Relaxed structures: Ti2RuSi2

In Ti2RuSi2, a fraction x of the Ru atoms was replaced by Pt. Every composition used one cell of 10 atoms with 2 of these sites, and the atoms and the lattice relaxed.

Ti2RuSi2 (C2/m), relaxed in TM (VASP):
{"group": "C2/m", "cell": {"a": 6.329, "b": 7.586, "c": 3.771, "beta": 126.55}, "sites": [["Ru", "2c", 0, 0, 0.5], ["Si", "4i", 0.2261, 0.5, 0.7262], ["Ti", "4g", 0, 0.2959, 0]]}

Ti2RuSi2 (started in C2/m), relaxed in rSCAN (VASP):
{"group": "Immm", "cell": {"a": 3.771, "b": 5.099, "c": 7.63}, "sites": [["Ru", "2b", 0, 0.5, 0.5], ["Si", "4g", 0, 0.2741, 0], ["Ti", "4i", 0, 0, 0.2957]]}

Ti2RuSi2 (C2/m), relaxed in vdW-DF-cx (SIESTA):
{"group": "C2/m", "cell": {"a": 6.372, "b": 7.586, "c": 3.769, "beta": 126.24}, "sites": [["Ru", "2c", 0, 0, 0.5], ["Si", "4i", 0.2249, 0.5, 0.725], ["Ti", "4g", 0, 0.2952, 0]]}

Ti4RuPtSi4 (C2/m), relaxed in PBEsol (our DFT code):
{"group": "C2/m", "cell": {"a": 6.362, "b": 7.573, "c": 6.374, "beta": 107.97}, "sites": [["Pt", "2a", 0, 0, 0], ["Ru", "2d", 0, 0.5, 0.5], ["Si", "4i", 0.1079, 0.5, 0.8858], ["Si", "4i", 0.1143, 0, 0.3906], ["Ti", "8j", 0.2449, 0.2028, 0.744]]}

Ti4RuPtSi4 (C2/m), relaxed in TM (VASP):
{"group": "C2/m", "cell": {"a": 6.368, "b": 7.59, "c": 6.377, "beta": 107.85}, "sites": [["Pt", "2a", 0, 0, 0], ["Ru", "2d", 0, 0.5, 0.5], ["Si", "4i", 0.1082, 0.5, 0.8864], ["Si", "4i", 0.1138, 0, 0.3905], ["Ti", "8j", 0.2453, 0.2028, 0.7449]]}

Ti4RuPtSi4 (C2/m), relaxed in rSCAN (VASP):
{"group": "C2/m", "cell": {"a": 6.385, "b": 7.639, "c": 6.402, "beta": 108.27}, "sites": [["Pt", "2a", 0, 0, 0], ["Ru", "2d", 0, 0.5, 0.5], ["Si", "4i", 0.1074, 0.5, 0.8867], ["Si", "4i", 0.1132, 0, 0.3908], ["Ti", "8j", 0.2433, 0.2038, 0.7426]]}

Ti4RuPtSi4 (C2/m), relaxed in HSE06 (our DFT code):
{"group": "C2/m", "cell": {"a": 6.361, "b": 7.628, "c": 6.377, "beta": 108.58}, "sites": [["Pt", "2a", 0, 0, 0], ["Ru", "2d", 0, 0.5, 0.5], ["Si", "4i", 0.1073, 0.5, 0.886], ["Si", "4i", 0.1137, 0, 0.3908], ["Ti", "8j", 0.2429, 0.204, 0.7428]]}

Ti4RuPtSi4 (C2/m), relaxed in vdW-DF-cx (SIESTA):
{"group": "C2/m", "cell": {"a": 6.416, "b": 7.587, "c": 6.429, "beta": 108.48}, "sites": [["Pt", "2a", 0, 0, 0], ["Ru", "2d", 0, 0.5, 0.5], ["Si", "4i", 0.1069, 0.5, 0.8866], ["Si", "4i", 0.1134, 0, 0.3916], ["Ti", "8j", 0.2442, 0.2038, 0.7439]]}

Ti2PtSi2 (C2/m), relaxed in r2SCAN (our DFT code):
{"group": "C2/m", "cell": {"a": 6.428, "b": 7.628, "c": 3.752, "beta": 125.69}, "sites": [["Pt", "2c", 0, 0, 0.5], ["Si", "4i", 0.2188, 0.5, 0.7189], ["Ti", "4g", 0, 0.3005, 0]]}

Ti2PtSi2 (started in C2/m), relaxed in PBEsol (our DFT code):
{"group": "Immm", "cell": {"a": 3.75, "b": 5.199, "c": 7.557}, "sites": [["Pt", "2b", 0, 0.5, 0.5], ["Si", "4g", 0, 0.2807, 0], ["Ti", "4i", 0, 0, 0.3005]]}

Ti2PtSi2 (C2/m), relaxed in HSE06 (our DFT code):
{"group": "C2/m", "cell": {"a": 6.415, "b": 7.61, "c": 3.725, "beta": 125.46}, "sites": [["Pt", "2c", 0, 0, 0.5], ["Si", "4i", 0.2181, 0.5, 0.7183], ["Ti", "4g", 0, 0.3004, 0]]}

Ti2PtSi2 (C2/m), relaxed in vdW-DF-cx (SIESTA):
{"group": "C2/m", "cell": {"a": 6.464, "b": 7.566, "c": 3.766, "beta": 125.62}, "sites": [["Pt", "2c", 0, 0, 0.5], ["Si", "4i", 0.2179, 0.5, 0.7181], ["Ti", "4g", 0, 0.2997, 0]]}
